Relaxed structures: Ca2PtO4

In Ca2PtO4, a fraction x of the Pt atoms was replaced by Hf. Every composition used one cell of 14 atoms with 2 of these sites, and the atoms and the lattice relaxed.

Ca2PtO4 (Pbam), relaxed in r2SCAN (VASP):
{"group": "Pbam", "cell": {"a": 5.756, "b": 9.505, "c": 3.237}, "sites": [["Ca", "4g", 0.0782, 0.3154, 0], ["O", "4g", 0.2125, 0.0481, 0], ["O", "4h", 0.1372, 0.8024, 0.5], ["Pt", "2b", 0, 0, 0.5]]}

Ca2PtO4 (Pbam), relaxed in PBEsol (GPAW):
{"group": "Pbam", "cell": {"a": 5.72, "b": 9.433, "c": 3.221}, "sites": [["Ca", "4g", 0.0787, 0.3152, 0], ["O", "4g", 0.2114, 0.0485, 0], ["O", "4h", 0.1374, 0.8021, 0.5], ["Pt", "2b", 0, 0, 0.5]]}

Ca4HfPtO8 (P2/m), relaxed in PBEsol (GPAW):
{"group": "P2/m", "cell": {"a": 5.7, "b": 3.236, "c": 9.633, "beta": 90.73}, "sites": [["Ca", "2m", 0.0747, 0, 0.3214], ["Ca", "2m", 0.4281, 0, 0.8135], ["Hf", "1b", 0, 0.5, 0], ["O", "2m", 0.229, 0, 0.0468], ["O", "2m", 0.2893, 0, 0.5471], ["O", "2n", 0.1341, 0.5, 0.802], ["O", "2n", 0.3591, 0.5, 0.3056], ["Pt", "1h", 0.5, 0.5, 0.5]]}

Ca2HfO4 (Pbam), relaxed in PBEsol (GPAW) (doubtful: two programs disagree under PBEsol):
{"group": "Pbam", "cell": {"a": 5.695, "b": 9.803, "c": 3.254}, "sites": [["Ca", "4g", 0.0675, 0.3195, 0], ["Hf", "2b", 0, 0, 0.5], ["O", "4g", 0.2287, 0.0442, 0], ["O", "4h", 0.1381, 0.8052, 0.5]]}

Ca2HfO4 (Pbam), relaxed in SOGGA11 (VASP):
{"group": "Pbam", "cell": {"a": 5.831, "b": 10.024, "c": 3.272}, "sites": [["Ca", "4g", 0.0772, 0.3178, 0], ["Hf", "2b", 0, 0, 0.5], ["O", "4g", 0.2252, 0.0422, 0], ["O", "4h", 0.1301, 0.807, 0.5]]}
